Relaxed structures: MnNi6Zn

One point defect at a time was put into MnNi6Zn: Ni-on-Mn antisite; Ni vacancy (site 1 of 2); Ni vacancy (site 2 of 2). The perfect cell has 32 atoms. Its lattice was held, and the atoms relaxed.

MnNi6Zn (P4/mmm), spin-polarized, relaxed in r2SCAN:
{"group": "P4/mmm", "cell": {"a": 5.021, "c": 3.515}, "sites": [["Mn", "1a", 0, 0, 0], ["Ni", "2f", 0, 0.5, 0], ["Ni", "4k", 0.2509, 0.2509, 0.5], ["Zn", "1c", 0.5, 0.5, 0]]}

MnNi6Zn (P4/mmm), spin-polarized, relaxed in r2SCAN+rVV10:
{"group": "P4/mmm", "cell": {"a": 5.001, "c": 3.503}, "sites": [["Mn", "1a", 0, 0, 0], ["Ni", "2f", 0, 0.5, 0], ["Ni", "4k", 0.2508, 0.2508, 0.5], ["Zn", "1c", 0.5, 0.5, 0]]}

A neutral Ni-on-Mn antisite in MnNi6Zn (P4/mmm), 32-atom cell, spin-polarized, relaxed in r2SCAN:
{"group": "I4/mmm", "cell": {"a": 7.101, "c": 14.06}, "sites": [["Mn", "2b", 0, 0, 0.5], ["Mn", "4e", 0, 0, 0.2511], ["Ni", "2a", 0, 0, 0], ["Ni", "8f", 0.25, 0.25, 0.25], ["Ni", "8h", 0.2476, 0.2476, 0], ["Ni", "16n", 0, 0.2467, 0.1231], ["Ni", "16n", 0, 0.251, 0.3752], ["Zn", "4c", 0, 0.5, 0], ["Zn", "4d", 0, 0.5, 0.25]]}

A neutral Ni-on-Mn antisite in MnNi6Zn (P4/mmm), 32-atom cell, spin-polarized, relaxed in PBEsol:
{"group": "I4/mmm", "cell": {"a": 7.028, "c": 13.986}, "sites": [["Mn", "2b", 0, 0, 0.5], ["Mn", "4e", 0, 0, 0.2504], ["Ni", "2a", 0, 0, 0], ["Ni", "8f", 0.25, 0.25, 0.25], ["Ni", "8h", 0.2489, 0.2489, 0], ["Ni", "16n", 0, 0.2463, 0.124], ["Ni", "16n", 0, 0.2482, 0.375], ["Zn", "4c", 0, 0.5, 0], ["Zn", "4d", 0, 0.5, 0.25]]}

A neutral Ni-on-Mn antisite in MnNi6Zn (P4/mmm), 32-atom cell, spin-polarized, relaxed in r2SCAN+rVV10:
{"group": "I4/mmm", "cell": {"a": 7.073, "c": 14.011}, "sites": [["Mn", "2b", 0, 0, 0.5], ["Mn", "4e", 0, 0, 0.2511], ["Ni", "2a", 0, 0, 0], ["Ni", "8f", 0.25, 0.25, 0.25], ["Ni", "8h", 0.2476, 0.2476, 0], ["Ni", "16n", 0, 0.2468, 0.1232], ["Ni", "16n", 0, 0.251, 0.3752], ["Zn", "4c", 0, 0.5, 0], ["Zn", "4d", 0, 0.5, 0.25]]}

A neutral Ni vacancy (site 1 of 2) in MnNi6Zn (P4/mmm), 32-atom cell, spin-polarized, relaxed in r2SCAN:
{"group": "Fmmm", "cell": {"a": 10.042, "b": 10.042, "c": 14.06}, "sites": [["Mn", "8d", 0.25, 0, 0.25], ["Mn", "8g", 0.2445, 0, 0], ["Ni", "4b", 0, 0, 0.5], ["Ni", "8e", 0.25, 0.25, 0], ["Ni", "8f", 0.25, 0.25, 0.25], ["Ni", "8i", 0, 0, 0.2504], ["Ni", "32p", 0.1234, 0.125, 0.1259], ["Ni", "32p", 0.1246, 0.1257, 0.3759], ["Zn", "8c", 0, 0.25, 0.25], ["Zn", "8h", 0, 0.2441, 0]]}

A neutral Ni vacancy (site 1 of 2) in MnNi6Zn (P4/mmm), 32-atom cell, spin-polarized, relaxed in PBEsol:
{"group": "Fmmm", "cell": {"a": 9.94, "b": 9.94, "c": 13.986}, "sites": [["Mn", "8d", 0.25, 0, 0.25], ["Mn", "8g", 0.2445, 0, 0], ["Ni", "4b", 0, 0, 0.5], ["Ni", "8e", 0.25, 0.25, 0], ["Ni", "8f", 0.25, 0.25, 0.25], ["Ni", "8i", 0, 0, 0.2504], ["Ni", "32p", 0.1246, 0.1234, 0.1256], ["Ni", "32p", 0.126, 0.1246, 0.3759], ["Zn", "8c", 0, 0.25, 0.25], ["Zn", "8h", 0, 0.2427, 0]]}

A neutral Ni vacancy (site 1 of 2) in MnNi6Zn (P4/mmm), 32-atom cell, spin-polarized, relaxed in r2SCAN+rVV10:
{"group": "Fmmm", "cell": {"a": 10.002, "b": 10.002, "c": 14.011}, "sites": [["Mn", "8d", 0.25, 0, 0.25], ["Mn", "8g", 0.2442, 0, 0], ["Ni", "4b", 0, 0, 0.5], ["Ni", "8e", 0.25, 0.25, 0], ["Ni", "8f", 0.25, 0.25, 0.25], ["Ni", "8i", 0, 0, 0.2505], ["Ni", "32p", 0.1233, 0.1249, 0.1258], ["Ni", "32p", 0.1246, 0.1257, 0.3759], ["Zn", "8c", 0, 0.25, 0.25], ["Zn", "8h", 0, 0.2439, 0]]}

A neutral Ni vacancy (site 2 of 2) in MnNi6Zn (P4/mmm), 32-atom cell, spin-polarized, relaxed in r2SCAN:
{"group": "Imm2", "cell": {"a": 7.101, "b": 14.06, "c": 7.101}, "sites": [["Mn", "4d", 0, 0.1255, 0.0015], ["Mn", "4d", 0, 0.3784, 0.0066], ["Ni", "2a", 0, 0, 0.2498], ["Ni", "2a", 0, 0, 0.7491], ["Ni", "2b", 0, 0.5, 0.7494], ["Ni", "4c", 0.2447, 0, 0.5015], ["Ni", "4c", 0.2486, 0, 0], ["Ni", "4d", 0, 0.2512, 0.2513], ["Ni", "4d", 0, 0.2513, 0.7504], ["Ni", "8e", 0.2465, 0.1242, 0.7498], ["Ni", "8e", 0.2481, 0.3747, 0.7499], ["Ni", "8e", 0.2489, 0.2504, 0.5003], ["Zn", "4d", 0, 0.1261, 0.4985], ["Zn", "4d", 0, 0.3787, 0.4919]]}

A neutral Ni vacancy (site 2 of 2) in MnNi6Zn (P4/mmm), 32-atom cell, spin-polarized, relaxed in PBEsol:
{"group": "Imm2", "cell": {"a": 7.028, "b": 13.986, "c": 7.028}, "sites": [["Mn", "4d", 0, 0.1257, 0.0009], ["Mn", "4d", 0, 0.3777, 0.0062], ["Ni", "2a", 0, 0, 0.2489], ["Ni", "2a", 0, 0, 0.7518], ["Ni", "2b", 0, 0.5, 0.7525], ["Ni", "4c", 0.2445, 0, 0.0004], ["Ni", "4c", 0.2488, 0.5, 0.0033], ["Ni", "4d", 0, 0.2512, 0.2485], ["Ni", "4d", 0, 0.2515, 0.7521], ["Ni", "8e", 0.2477, 0.1243, 0.7494], ["Ni", "8e", 0.2483, 0.375, 0.7497], ["Ni", "8e", 0.2487, 0.2494, 0], ["Zn", "4d", 0, 0.1257, 0.4988], ["Zn", "4d", 0, 0.3796, 0.4913]]}

A neutral Ni vacancy (site 2 of 2) in MnNi6Zn (P4/mmm), 32-atom cell, spin-polarized, relaxed in r2SCAN+rVV10:
{"group": "Imm2", "cell": {"a": 7.073, "b": 14.011, "c": 7.073}, "sites": [["Mn", "4d", 0, 0.1215, 0.0069], ["Mn", "4d", 0, 0.3745, 0.0014], ["Ni", "2a", 0, 0, 0.7495], ["Ni", "2b", 0, 0.5, 0.2498], ["Ni", "2b", 0, 0.5, 0.7492], ["Ni", "4c", 0.2451, 0.5, 0.5018], ["Ni", "4c", 0.2488, 0.5, 0.9998], ["Ni", "4d", 0, 0.2487, 0.7504], ["Ni", "4d", 0, 0.2489, 0.2512], ["Ni", "8e", 0.2468, 0.3759, 0.7498], ["Ni", "8e", 0.248, 0.1253, 0.7499], ["Ni", "8e", 0.2489, 0.2496, 0.5003], ["Zn", "4d", 0, 0.1212, 0.4918], ["Zn", "4d", 0, 0.3739, 0.4986]]}
